Relaxed structures: Bi4S3Te3

In Bi4S3Te3, every Bi atom was replaced by Y or Sb. Each began in the structure of Bi4S3Te3, and the atoms and the lattice relaxed within its symmetry.

Y4S3Te3 (R3m), held on the lattice of Bi4S3Te3, relaxed in PBE+D3(BJ) (VASP):
{"group": "R3m", "cell": {"a": 4.187, "c": 57.617}, "sites": [["S", "3a", 0, 0, 0.0032], ["S", "3a", 0, 0, 0.3854], ["S", "3a", 0, 0, 0.4983], ["Te", "3a", 0, 0, 0.1067], ["Te", "3a", 0, 0, 0.6116], ["Te", "3a", 0, 0, 0.8901], ["Y", "3a", 0, 0, 0.194], ["Y", "3a", 0, 0, 0.3079], ["Y", "3a", 0, 0, 0.6999], ["Y", "3a", 0, 0, 0.8029]]}
